Cu4SiGeO8 (I-4m2)

This crystal was modelled from Cu2SiO4 (I41/amd; itself made from GeCu2O4 by substitution) by replacing 50% of the Si by Ge in an ordered pattern.

The geometry is from PBEsol (GPAW, 800 eV cutoff) under symmetry constraints. Values from the machine-learned potential SevenNet-0 follow a separate relaxation.

Computing times, on virtual CPUs of a shared server
Method | k-points | One run
PBEsol (GPAW) | 8×8×8 | 4.7 min on 8 CPUs
r2SCAN (GPAW) | 8×8×8 | 13 min on 8 CPUs
SevenNet-0 | n/a | under 1 s on 1 CPU
One run is the wall time to compute the 14-atom cell from scratch, at fixed geometry with those k-points, plus any analysis of its bands, orbitals and charges, which differs between methods.

The density of states is a broadened average over interpolated bands, and can be 20% or more from the value at the Fermi level itself.

Property | PBEsol | SevenNet-0
Formation energy (eV/atom) | −1.160 | −1.210
Volume per atom (Å³) | 10.73 | 11.29
Bulk modulus (GPa) | n/a | 77
Density of states within 0.4 eV of E_F (states/eV per atom) | 0.51 | n/a

It has no band gap in PBEsol, and the states at the Fermi level are mainly Cu d and O p.

At 0 K, SevenNet-0 finds no imaginary vibration at the zone centre. Its PBEsol energy of mixing from Cu2SiO4 and Cu2GeO4 in the I41/amd structure is +10 meV/atom.

The crystal is tetragonal (I-4m2). Its primitive cell in POSCAR format:
Cu4SiGeO8
1.0
4.9387 0 3.8992
4.9387 0 -3.8992
-4.9387 3.8992 0
O Ge Si Cu
8 1 1 4
Direct
0.6229 0.8549 0.768
0.1451 0.9132 0.768
0.1451 0.3771 0.232
0.1567 0.4032 0.7535
0.6497 0.4032 0.2465
0.5968 0.3503 0.7535
0.0868 0.8549 0.232
0.5968 0.8433 0.2465
0.25 0.75 0.5
0.5 0.5 0
0.8616 0.121 0.7406
0.879 0.6197 0.7406
0.879 0.1384 0.2594
0.3803 0.121 0.2594